Relaxed structures: Cd2SnZnO4

Biaxial strain was applied to Cd2SnZnO4 in the (001) plane. Positive strain is tensile. Indices refer to the conventional cell of the ordered crystal (Pm). The atoms and the rest of the lattice relaxed, so that the only stress is the imposed one.

Cd2SnZnO4 (Pm), unstable to distortion according to a learned potential, relaxed in PBE+D3(BJ) (VASP):
{"group": "Pm", "cell": {"a": 5.821, "b": 3.467, "c": 5.985, "beta": 93.27}, "sites": [["Cd", "1a", 0.0527, 0, 0.7416], ["Cd", "1b", 0.2362, 0.5, 0.2381], ["O", "1a", 0.0311, 0, 0.1116], ["O", "1a", 0.5694, 0, 0.4467], ["O", "1b", 0.2486, 0.5, 0.619], ["O", "1b", 0.5525, 0.5, 0.0296], ["Sn", "1b", 0.6084, 0.5, 0.6656], ["Zn", "1a", 0.7009, 0, 0.1478]]}

Cd2SnZnO4 (Pm), -2.4% biaxial strain in the (001) plane, relaxed in r2SCAN+D3(BJ) (VASP):
{"group": "Pm", "cell": {"a": 5.672, "b": 3.338, "c": 6.119, "beta": 93.53}, "sites": [["Cd", "1a", 0.0629, 0, 0.7617], ["Cd", "1b", 0.239, 0.5, 0.251], ["O", "1a", 0.0281, 0, 0.1145], ["O", "1a", 0.5726, 0, 0.437], ["O", "1b", 0.252, 0.5, 0.6178], ["O", "1b", 0.5395, 0.5, 0.0179], ["Sn", "1b", 0.6137, 0.5, 0.6608], ["Zn", "1a", 0.6922, 0, 0.1392]]}

Cd2SnZnO4 (Pm), -2.4% biaxial strain in the (001) plane, relaxed in PBE+D3(BJ) (VASP):
{"group": "Pm", "cell": {"a": 5.681, "b": 3.384, "c": 6.183, "beta": 93.7}, "sites": [["Cd", "1a", 0.0658, 0, 0.7615], ["Cd", "1b", 0.2349, 0.5, 0.2497], ["O", "1a", 0.028, 0, 0.1115], ["O", "1a", 0.5806, 0, 0.441], ["O", "1b", 0.2487, 0.5, 0.614], ["O", "1b", 0.537, 0.5, 0.0201], ["Sn", "1b", 0.6152, 0.5, 0.6626], ["Zn", "1a", 0.6897, 0, 0.1396]]}

Cd2SnZnO4 (Pm), -1.2% biaxial strain in the (001) plane, relaxed in r2SCAN+D3(BJ) (VASP):
{"group": "Pm", "cell": {"a": 5.742, "b": 3.379, "c": 6.011, "beta": 93.21}, "sites": [["Cd", "1a", 0.055, 0, 0.7509], ["Cd", "1b", 0.2397, 0.5, 0.2452], ["O", "1a", 0.0298, 0, 0.1148], ["O", "1a", 0.5664, 0, 0.4398], ["O", "1b", 0.2523, 0.5, 0.6211], ["O", "1b", 0.5486, 0.5, 0.0224], ["Sn", "1b", 0.6104, 0.5, 0.6622], ["Zn", "1a", 0.6979, 0, 0.1437]]}

Cd2SnZnO4 (Pm), -1.2% biaxial strain in the (001) plane, relaxed in PBE+D3(BJ) (VASP):
{"group": "Pm", "cell": {"a": 5.751, "b": 3.426, "c": 6.083, "beta": 93.46}, "sites": [["Cd", "1a", 0.0576, 0, 0.7508], ["Cd", "1b", 0.2359, 0.5, 0.2438], ["O", "1a", 0.0301, 0, 0.1113], ["O", "1a", 0.5749, 0, 0.444], ["O", "1b", 0.2486, 0.5, 0.6166], ["O", "1b", 0.5458, 0.5, 0.025], ["Sn", "1b", 0.6113, 0.5, 0.6646], ["Zn", "1a", 0.6959, 0, 0.1439]]}

Cd2SnZnO4 (Pm), +1.2% biaxial strain in the (001) plane, relaxed in r2SCAN+D3(BJ) (VASP):
{"group": "Pm", "cell": {"a": 5.81, "b": 3.461, "c": 5.881, "beta": 92.78}, "sites": [["Cd", "1a", 0.7332, 0, 0.048], ["Cd", "1b", 0.234, 0.5, 0.2396], ["O", "1a", 0.1168, 0, 0.0312], ["O", "1a", 0.4445, 0, 0.5557], ["O", "1b", 0.0313, 0.5, 0.5607], ["O", "1b", 0.6273, 0.5, 0.2526], ["Sn", "1b", 0.6626, 0.5, 0.6054], ["Zn", "1a", 0.1503, 0, 0.7067]]}

Cd2SnZnO4 (Pm), +1.2% biaxial strain in the (001) plane, relaxed in PBE+D3(BJ) (VASP):
{"group": "Pm", "cell": {"a": 5.89, "b": 3.509, "c": 5.892, "beta": 93.05}, "sites": [["Cd", "1a", 0.0508, 0, 0.7339], ["Cd", "1b", 0.2357, 0.5, 0.2328], ["O", "1a", 0.0313, 0, 0.1126], ["O", "1a", 0.5644, 0, 0.4491], ["O", "1b", 0.2492, 0.5, 0.6215], ["O", "1b", 0.5576, 0.5, 0.0337], ["Sn", "1b", 0.6066, 0.5, 0.6656], ["Zn", "1a", 0.7044, 0, 0.1508]]}

Cd2SnZnO4 (Pm), +2.4% biaxial strain in the (001) plane, relaxed in r2SCAN+D3(BJ) (VASP):
{"group": "Pm", "cell": {"a": 5.704, "b": 3.502, "c": 5.951, "beta": 92.67}, "sites": [["Cd", "1a", 0.7243, 0, 0.0468], ["Cd", "1b", 0.2273, 0.5, 0.2394], ["O", "1a", 0.1181, 0, 0.0312], ["O", "1a", 0.4471, 0, 0.5501], ["O", "1b", 0.0357, 0.5, 0.5658], ["O", "1b", 0.6301, 0.5, 0.2527], ["Sn", "1b", 0.6623, 0.5, 0.6034], ["Zn", "1a", 0.155, 0, 0.7106]]}

Cd2SnZnO4 (Pm), +2.4% biaxial strain in the (001) plane, relaxed in PBE+D3(BJ) (VASP):
{"group": "Pm", "cell": {"a": 5.797, "b": 3.551, "c": 5.96, "beta": 92.84}, "sites": [["Cd", "1a", 0.7261, 0, 0.0499], ["Cd", "1b", 0.2271, 0.5, 0.235], ["O", "1a", 0.1138, 0, 0.0313], ["O", "1a", 0.4519, 0, 0.5601], ["O", "1b", 0.0378, 0.5, 0.5619], ["O", "1b", 0.6238, 0.5, 0.2494], ["Sn", "1b", 0.6655, 0.5, 0.6045], ["Zn", "1a", 0.154, 0, 0.7079]]}

Cd2SnZnO4 (Pm), +2.4% biaxial strain in the (001) plane, other dimensions held, relaxed in r2SCAN+D3(BJ) (VASP):
{"group": "Pm", "cell": {"a": 5.911, "b": 3.502, "c": 5.951, "beta": 93.04}, "sites": [["Cd", "1a", 0.738, 0, 0.0556], ["Cd", "1b", 0.2323, 0.5, 0.2378], ["O", "1a", 0.1147, 0, 0.0287], ["O", "1a", 0.4463, 0, 0.5611], ["O", "1b", 0.0324, 0.5, 0.5577], ["O", "1b", 0.6223, 0.5, 0.2521], ["Sn", "1b", 0.6627, 0.5, 0.6031], ["Zn", "1a", 0.1513, 0, 0.704]]}

Cd2SnZnO4 (Pm), +2.4% biaxial strain in the (001) plane, other dimensions held, relaxed in PBE+D3(BJ) (VASP):
{"group": "Pm", "cell": {"a": 5.96, "b": 3.551, "c": 5.987, "beta": 93.35}, "sites": [["Cd", "1a", 0.0573, 0, 0.7374], ["Cd", "1b", 0.2334, 0.5, 0.2303], ["O", "1a", 0.0286, 0, 0.1101], ["O", "1a", 0.5723, 0, 0.4519], ["O", "1b", 0.2482, 0.5, 0.6167], ["O", "1b", 0.5546, 0.5, 0.0359], ["Sn", "1b", 0.6038, 0.5, 0.6662], ["Zn", "1a", 0.7018, 0, 0.1515]]}
